Crystal record: Sc2CoPd (P4/mmm)

Sc2CoPd was built from Sc2RuPd (P4/mmm) by replacing Ru by Co.

The geometry is from r2SCAN (our DFT code, 500 eV cutoff) under symmetry constraints. Values from the hybrid HSE06 (our DFT code), PBEsol (our DFT code) and the machine-learned potential MACE-MPA-0 follow a separate relaxation.

Computing times, on virtual CPUs of a shared AMD EPYC server
Method | k-points | One run
r2SCAN (our DFT code) | 12×12×6 | 60 s on 1 CPU
r2SCAN (VASP) | 12×12×6 | not given
PBEsol (our DFT code) | 12×12×6 | 39 s on 1 CPU
r2SCAN+SOC (VASP) | 12×12×6 | not given
rMS-RPBEl (VASP) | 12×12×6 | not given
r2SCAN (our DFT code, second run) | 12×12×6 | 46 s on 1 CPU
HSE06 (our DFT code) | 10×10×5 | 49 s on 6 CPUs
HISS (our DFT code) | 10×10×5 | 47 s on 6 CPUs
RPA@PBEsol (VASP) | n/a | not given
MACE-MPA-0 | n/a | under 1 s on 1 CPU
One run is the wall time to compute the 4-atom cell from scratch, at fixed geometry with those k-points, plus any analysis of its bands, orbitals and charges, which differs between methods. The RPA's time for a cell covers about twenty starts of its program, on the primitive cell and several k-meshes, which count as one run.

r2SCAN tends to overstate a metal's moments. The Fermi velocity is from interpolated bands, which at times puts it 10 to 20% too low. HSE06 tends to make a metal's bands too wide and its moments too large, so a GGA is often nearer to measurement. The density of states is a broadened average over interpolated bands, and can be 20% or more from the value at the Fermi level itself. Bulk Sc2CoPd was computed with parallel spins. At its relaxed geometry under PBEsol, one antiparallel start ends within 15 meV per magnetic atom, so the true order is left open. That test may not hold for r2SCAN, which finds much larger moments.

The crystal is tetragonal (P4/mmm). Its primitive cell in POSCAR format:
Sc2CoPd
1.0
3.2208 0 0
0 3.2208 0
0 0 6.4559
Sc Co Pd
2 1 1
Direct
0 0 0.2362
0 0 0.7638
0.5 0.5 0
0.5 0.5 0.5

At 0 K, r2SCAN finds no imaginary vibration at the zone centre. The RPA's numerical error is about 5 meV per atom in a crystal with a clear gap and 15 in one without (40 in a magnetic metal), or at times three times that, so it doesn't resolve smaller differences. Its formation energies count from magnetic elements whose own energies can be 0.1 to 0.2 eV per atom off. In RPA@PBEsol (VASP), at the r2SCAN geometry and so with some strain energy, this crystal's formation energy from the elements is −0.625 eV/atom.

Property | r2SCAN | HSE06 | PBEsol | MACE-MPA-0
Formation energy (eV/atom) | −0.670 | −0.820 | −0.636 | −0.648
Spin moment per atom (μB) | 0.20 | 0.19 | 0.13 | n/a
Volume per atom (Å³) | 16.74 | 17.17 | 16.01 | 16.55
Bulk modulus (GPa) | n/a | 102 | 123 | 113
Density of states at E_F (states/eV per atom) | 0.38 | 0.35 | 0.56 | n/a
Highest phonon at Γ (cm⁻¹) | 278 | 285 | 302 | 258
Mean Fermi velocity (10⁵ m/s) | 6.3 | n/a | 5.2 | n/a

It has no band gap in r2SCAN. It has none in HSE06 or HISS either.